PbCdPF (P4/nmm)

This crystal was built from BaCdPF (P4/nmm) by replacing Ba by Ca, then replacing Ca by Pb.

We optimised the atoms and lattice with plane-wave rVV10 in our DFT code, keeping the symmetry. We then ran the hybrid r2SCAN0 (VASP) on the result. For comparison we relaxed it with r2SCAN+rVV10+SOC (our DFT code) and LDA (GPAW).

Computing times, on virtual CPUs of a shared Intel Xeon (Granite Rapids) server
Method | k-points | One run
rVV10 (our DFT code) | 6×6×3 | 21 s on 1 CPU
LDA (GPAW) | 6×6×3 | not given
r2SCAN+rVV10+SOC (our DFT code) | 6×6×3 | 2.8 min on 2 CPUs
r2SCAN0 (VASP) | 4×4×2 | not given
One run is the wall time to compute the 8-atom cell from scratch, at fixed geometry with those k-points, plus any analysis of its bands, orbitals and charges, which differs between methods.

The r2SCAN0 k-mesh misses a band edge, which was reached by a step of 0.60 eV along the rVV10 bands. The formation energy's elemental references include orthorhombic P. In r2SCAN+rVV10+SOC and LDA, the valence edge lies off the points of symmetry and was only roughly located, which at times puts the hole mass 10% or more off. The geometry comes from the rVV10 functional, which tends to make lattice constants too large, by up to about 3%.

Property | rVV10 | r2SCAN0 | r2SCAN+rVV10+SOC | LDA
Band gap (eV) | 0.64 | 2.14 | 0.80 | 0.49
Formation energy (eV/atom) | −0.881 | n/a | −0.880 | −0.876
Volume per atom (Å³) | 20.86 | n/a | 19.83 | 18.78
Bulk modulus (GPa) | 56 | n/a | n/a | n/a
Harmonic-mean electron mass (m_e) | 0.252 | n/a | n/a | 0.243
Harmonic-mean hole mass (m_e) | n/a | n/a | 0.62 | 0.54

In rVV10 the gap is indirect; the valence edge is mainly P p; the conduction edge is mainly Pb p and Cd s.

At 0 K, rVV10 finds a vibration that is very soft or unstable, though local-orbital optB88-vdW in the program SIESTA finds no imaginary vibration at the zone centre.

The crystal is tetragonal, P4/nmm (No. 129, origin choice 1), with a = 4.246 Å, c = 9.256 Å. Its sites are F 2a (0, 0, 0); P 2c (0, 1/2, 0.312); Cd 2b (0, 0, 1/2); Pb 2c (1/2, 0, 0.157). Pb has 4 F at 2.57 Å.